Computed properties of Tl3In3Ga2C6 (Pm)

Tl3In3Ga2C6 was built from Al4C3 (R-3m) by replacing 62.5% of the Al by Ga in an ordered pattern, then replacing Al by In, then replacing 60% of the Ga by Tl in an ordered pattern.

Structure relaxed by r2SCAN in the program VASP. Also run on that structure: the hybrid HSE06 (VASP). Relaxed separately: PBEsol (VASP) and the machine-learned potential PET-MAD-S 1.6.

Computing times, on virtual CPUs of a shared Intel Xeon server
Method | k-points | One run
r2SCAN (VASP) | 10×6×4 | not given
r2SCAN (GPAW) | 10×6×4 | 9.3 min on 8 CPUs
PBEsol (VASP) | 10×6×4 | not given
OFR2 (VASP) | 10×6×4 | not given
HSE06 (VASP) | 10×6×4 | not given
PET-MAD-S 1.6 | n/a | under 1 s on 1 CPU
One run is the wall time to compute the 14-atom cell from scratch, at fixed geometry with those k-points, plus any analysis of its bands, orbitals and charges, which differs between methods. HSE06 (VASP) takes its exact exchange from every second k-point along each axis.

A machine-learned potential finds that this structure, once disturbed, distorts and gains at least 14 meV per atom. The formation energy's elemental references include diamond-cubic C. HSE06 tends to make a metal's bands too wide and its moments too large, so a GGA is often nearer to measurement. The density of states is a broadened average over interpolated bands, and can be 20% or more from the value at the Fermi level itself.

Monoclinic, Pm (No. 6), with a = 6.744 Å, b = 3.667 Å, c = 10.006 Å, β = 104.3°
C 1a (0.089, 0, 0.0094), 1b (0.456, 1/2, 0.9984), 1a (0.773, 0, 0.3362), 1b (0.268, 1/2, 0.3174), 1a (0.230, 0, 0.6766), 1b (0.723, 1/2, 0.6568)
In 1a (0.892, 0, 0.6278), 1b (0.389, 1/2, 0.6444), 1a (0.644, 0, 0.1092)
Tl 1a (0.106, 0, 0.3538), 1b (0.606, 1/2, 0.3810), 1b (0.825, 1/2, 0.8984)
Ga 1b (0.218, 1/2, 0.1094), 1a (0.281, 0, 0.8811)

Property | r2SCAN | HSE06 | PBEsol | PET-MAD-S 1.6
Formation energy (eV/atom) | 1.074 | n/a | 1.152 | 1.076
Volume per atom (Å³) | 17.13 | n/a | 16.76 | 17.14
Density of states within 0.4 eV of E_F (states/eV per atom) | 0.14 | 0.08 | 0.16 | n/a

It has no band gap in r2SCAN. It has none in HSE06 either.

At 0 K, PET-MAD-S 1.6 finds a vibration that is very soft or unstable. In r2SCAN it is unstable against its elements.